Relaxed structures: TiVSnS6

In a sheet of TiVSnS6, every Sn atom was replaced by Zr, Hf or Pb. Each began in the structure of TiVSnS6, and the atoms and the in-plane lattice relaxed within its symmetry.

A sheet of TiVZrS6, spin-polarized, relaxed in PBEsol:
9
Lattice="3.3764 0 0 -1.6882 8.7891 0 0 0 15.9536" pbc="T T F"
S 1.688 0.878 6.499
S 0 4.063 6.484
S 1.688 6.78 6.564
Ti 1.688 8.714 7.932
Zr 1.688 2.954 7.977
V 0 5.918 7.989
S 1.688 5.034 9.405
S 0 7.777 9.375
S 0 1.827 9.462

A sheet of TiVHfS6, spin-polarized, relaxed in PBEsol:
9
Lattice="3.3724 0 0 -1.6862 8.7678 0 0 0 15.9496" pbc="T T F"
S 1.686 0.891 6.506
S 0 4.026 6.49
S 1.686 6.768 6.559
Ti 1.686 8.692 7.936
Hf 1.686 2.946 7.972
V 0 5.907 7.982
S 1.686 5.003 9.397
S 0 7.758 9.377
S 0 1.849 9.451

A sheet of TiVPbS6, unstable to distortion according to a learned potential, relaxed in PBEsol:
9
Lattice="3.3498 0 0 -1.6749 9.5205 0 0 0 15.9757" pbc="T T F"
S 1.675 7.525 6.444
S 0 4.629 6.515
S 1.675 0.917 6.612
V 0 6.427 7.645
Ti 1.675 9.451 7.974
Pb 1.675 3.092 8.346
S 1.675 5.787 9.2
S 0 8.296 9.309
S 0 1.478 9.742

A sheet of TiVPbS6, held on the lattice of TiVSnS6, relaxed in PBEsol:
9
Lattice="3.3774 0 0 -1.6887 9.0151 0 0 0 15.8899" pbc="T T F"
S 1.689 7.055 6.322
S 1.689 0.92 6.504
S 0 4.274 6.564
V 0 6.168 7.662
Ti 1.689 8.917 7.816
Pb 1.689 2.976 8.329
S 1.689 5.456 9.235
S 0 7.889 9.257
S 0 1.421 9.664
